Relaxed structures: Cd3HgZnTe5

In Cd3HgZnTe5, every Te atom was replaced by S or Se. Each began in the structure of Cd3HgZnTe5, and the atoms and the lattice relaxed within its symmetry.

Cd3HgZnTe5 (Cm), relaxed in PBEsol:
{"group": "Cm", "cell": {"a": 23.541, "b": 4.526, "c": 6.413, "beta": 105.8}, "sites": [["Cd", "2a", 0.2038, 0, 0.2053], ["Cd", "2a", 0.3962, 0, 0.3978], ["Cd", "2a", 0.4971, 0.5, 0.9958], ["Hg", "2a", 0.103, 0.5, 0.602], ["Te", "2a", 0.1002, 0, 0.3408], ["Te", "2a", 0.206, 0.5, 0.9489], ["Te", "2a", 0.3, 0, 0.5791], ["Te", "2a", 0.3941, 0.5, 0.1367], ["Te", "2a", 0.4995, 0, 0.7421], ["Zn", "2a", 0.3, 0.5, 0.8014]]}

Cd3HgZnTe5 (Cm), relaxed in r2SCAN:
{"group": "Cm", "cell": {"a": 23.783, "b": 4.568, "c": 6.477, "beta": 105.78}, "sites": [["Cd", "2a", 0.2038, 0, 0.2057], ["Cd", "2a", 0.3961, 0, 0.3977], ["Cd", "2a", 0.4971, 0.5, 0.9955], ["Hg", "2a", 0.1032, 0.5, 0.6025], ["Te", "2a", 0.1001, 0, 0.3406], ["Te", "2a", 0.2062, 0.5, 0.949], ["Te", "2a", 0.3, 0, 0.5794], ["Te", "2a", 0.394, 0.5, 0.1361], ["Te", "2a", 0.4995, 0, 0.7416], ["Zn", "2a", 0.3, 0.5, 0.802]]}

Cd3HgZnS5 (Cm), relaxed in r2SCAN:
{"group": "Cm", "cell": {"a": 21.314, "b": 4.073, "c": 5.796, "beta": 105.73}, "sites": [["Cd", "2a", 0.2047, 0, 0.2077], ["Cd", "2a", 0.3949, 0, 0.3954], ["Cd", "2a", 0.4967, 0.5, 0.9962], ["Hg", "2a", 0.1037, 0.5, 0.6079], ["S", "2a", 0.1003, 0, 0.3364], ["S", "2a", 0.2084, 0.5, 0.9492], ["S", "2a", 0.3, 0, 0.5857], ["S", "2a", 0.3926, 0.5, 0.1311], ["S", "2a", 0.4984, 0, 0.7385], ["Zn", "2a", 0.3003, 0.5, 0.8019]]}

Cd3HgZnSe5 (Cm), relaxed in r2SCAN:
{"group": "Cm", "cell": {"a": 22.252, "b": 4.263, "c": 6.054, "beta": 105.75}, "sites": [["Cd", "2a", 0.0033, 0, 0.0048], ["Cd", "2a", 0.1048, 0.5, 0.6038], ["Cd", "2a", 0.2955, 0.5, 0.7928], ["Hg", "2a", 0.3965, 0, 0.3949], ["Se", "2a", 0.0013, 0.5, 0.2603], ["Se", "2a", 0.1068, 0, 0.8665], ["Se", "2a", 0.2, 0.5, 0.4162], ["Se", "2a", 0.2923, 0, 0.0502], ["Se", "2a", 0.3998, 0.5, 0.6628], ["Zn", "2a", 0.1997, 0, 0.1977]]}
